Relaxed structures: ScIn3N4

One point defect at a time was put into strained ScIn3N4: In vacancy (site 2 of 2); In-on-Sc antisite. The perfect cell has 32 atoms. Its lattice was held, and the atoms relaxed.

ScIn3N4 (P4/mmm), under -3% of biaxial strain in the (001) plane, relaxed in PBEsol (Quantum ESPRESSO):
{"group": "P4/mmm", "cell": {"a": 4.475, "c": 4.726}, "sites": [["In", "1a", 0, 0, 0], ["In", "2e", 0, 0.5, 0.5], ["N", "1b", 0, 0, 0.5], ["N", "1d", 0.5, 0.5, 0.5], ["N", "2f", 0, 0.5, 0], ["Sc", "1c", 0.5, 0.5, 0]]}

A neutral In vacancy (site 2 of 2) in ScIn3N4 (P4/mmm), under -3% of biaxial strain in the (001) plane, 32-atom cell, spin-polarized, relaxed in PBEsol (Quantum ESPRESSO):
{"group": "Immm", "cell": {"a": 8.95, "b": 8.95, "c": 9.451}, "sites": [["In", "2a", 0, 0, 0], ["In", "2b", 0, 0.5, 0.5], ["In", "2d", 0, 0.5, 0], ["In", "8l", 0, 0.2465, 0.2552], ["In", "8n", 0.2456, 0.2458, 0.5], ["N", "4e", 0.2486, 0.5, 0.5], ["N", "4f", 0.2408, 0.5, 0], ["N", "4g", 0, 0.2505, 0], ["N", "4h", 0, 0.2625, 0.5], ["N", "4i", 0, 0, 0.2339], ["N", "4j", 0, 0.5, 0.2506], ["N", "8k", 0.25, 0.25, 0.25], ["Sc", "8m", 0.2461, 0, 0.2578]]}

A neutral In-on-Sc antisite in ScIn3N4 (P4/mmm), under -3% of biaxial strain in the (001) plane, 32-atom cell, relaxed in PBEsol (Quantum ESPRESSO):
{"group": "I4/mmm", "cell": {"a": 8.95, "c": 9.451}, "sites": [["In", "2a", 0, 0, 0], ["In", "8h", 0.2492, 0.2492, 0.5], ["In", "16n", 0, 0.2505, 0.2509], ["N", "4d", 0, 0.5, 0.25], ["N", "4e", 0, 0, 0.2555], ["N", "8f", 0.25, 0.25, 0.25], ["N", "8i", 0, 0.2529, 0], ["N", "8j", 0, 0.2504, 0.5], ["Sc", "2b", 0, 0, 0.5], ["Sc", "4c", 0, 0.5, 0]]}
